Crystal record: YMn2Sb2 (P-3m1)

This crystal was derived from GdMn2Sb2 (P-3m1; itself made from YbMn2Sb2 by substitution) by replacing Gd by Y.

We optimised the atoms and lattice with plane-wave PBE in VASP, keeping the symmetry. For comparison we relaxed it with the machine-learned potential PET-OMat-S.

Computing times, on virtual CPUs of a shared server
Method | k-points | One run
PBE (VASP) | 9×9×5 | 57 s on 8 CPUs
PET-OMat-S | n/a | under 1 s on 1 CPU
One run is the wall time to compute the 5-atom cell from scratch, at fixed geometry with those k-points, plus any analysis of its bands, orbitals and charges, which differs between methods.

The density of states is a broadened average over interpolated bands, and can be 20% or more from the value at the Fermi level itself. The formation energy's elemental references include antiferromagnetic fcc Mn. Bulk YMn2Sb2 was computed with parallel spins. At its relaxed geometry under PBE, one antiparallel start ends about 180 meV per magnetic atom lower, so the moment, gap and stability given are not the ground state's.

Formation energy (eV/atom): PBE gives −0.224, PET-OMat-S gives −0.258
Spin moment per atom (μB): PBE gives 1.61
Volume per atom (Å³): PBE gives 24.49, PET-OMat-S gives 24.40
Bulk modulus (GPa): PET-OMat-S gives 49
Density of states at E_F (states/eV per atom): PBE gives 1.56

It has no band gap in PBE, and the states at the Fermi level are mainly Mn d.

At 0 K, PET-OMat-S finds no imaginary vibration in a supercell of 20 atoms.

The crystal is trigonal (P-3m1). Its primitive cell in POSCAR format:
YMn2Sb2
1.0
4.4247 0 0
-2.2123 3.8319 0
0 0 7.2213
Mn Sb Y
2 2 1
Direct
0.6667 0.3333 0.3732
0.3333 0.6667 0.6268
0.6667 0.3333 0.7529
0.3333 0.6667 0.2471
0 0 0